Relaxed structures: TiTaSi4

Films of TiTaSi4 were cut with (001) or (010) faces. Each has the bulk's composition, and bare surfaces. Indices refer to the conventional cell of the ordered crystal (P2/c). The in-plane lattice was held at the bulk's, and all atoms relaxed.

TiTaSi4 (P2/c), relaxed in PBE (CP2K):
{"group": "P2/c", "cell": {"a": 4.815, "b": 8.617, "c": 4.817, "beta": 119.87}, "sites": [["Si", "4g", 0.1618, 0.3777, 0.0972], ["Si", "4g", 0.3441, 0.1274, 0.4119], ["Ta", "2e", 0, 0.125, 0.75], ["Ti", "2f", 0.5, 0.374, 0.75]]}

The (001) surface of TiTaSi4 (P2/c), 8.3 Å film, relaxed in PBE (CP2K):
24
Lattice="4.8151 0 0 0 8.6166 0 0 0 20.5498" pbc="T T F"
Si 2.798 0.973 6.58
Si 0.425 3.421 6.657
Ti 1.851 5.444 7.114
Ta 4.226 7.566 7.206
Si 2.956 3.188 7.736
Si 0.59 1.18 7.767
Si 4.238 5.31 8.366
Si 1.795 7.575 8.409
Ta 2.991 1.115 9.317
Ti 0.577 3.21 9.328
Si 1.904 5.357 9.798
Si 4.315 7.54 9.83
Si 0.54 1.077 10.719
Si 2.951 3.26 10.752
Ti 4.278 5.407 11.222
Ta 1.865 7.501 11.232
Si 3.061 1.041 12.14
Si 0.618 3.307 12.184
Si 1.9 5.428 12.814
Si 4.265 7.436 12.783
Ta 0.629 1.051 13.344
Ti 3.005 3.172 13.436
Si 4.431 5.195 13.892
Si 2.057 7.643 13.97

The (010) surface of TiTaSi4 (P2/c), 8.6 Å film, relaxed in PBEsol (GPAW):
12
Lattice="4.7665 0.0003 0 -2.3611 4.1386 0 0 0 19.4212" pbc="T T F"
Si 1.111 1.338 6.42
Si -1.088 2.8 6.42
Ta 3.575 0 6.608
Ti 2.394 2.07 8.55
Si 0.078 0.706 8.672
Si -0.056 3.433 8.672
Si 2.461 0.706 10.749
Si 2.327 3.433 10.749
Ti 0.011 2.069 10.872
Ta 1.192 0 12.813
Si 3.494 1.339 13.001
Si 1.295 2.8 13.001

The (010) surface of TiTaSi4 (P2/c), 8.6 Å film, relaxed in PBE (CP2K):
12
Lattice="4.8171 -0.0065 0 -2.3921 4.1789 0 0 0 19.4212" pbc="T T F"
Si 1.099 1.339 6.396
Si -1.083 2.837 6.396
Ta 3.613 -0.005 6.601
Ti 2.417 2.085 8.535
Si 0.085 0.711 8.668
Si -0.069 3.465 8.668
Si 2.494 0.708 10.753
Si 2.339 3.461 10.753
Ti 0.008 2.088 10.886
Ta 1.204 -0.002 12.82
Si 3.508 1.335 13.025
Si 1.326 2.834 13.025
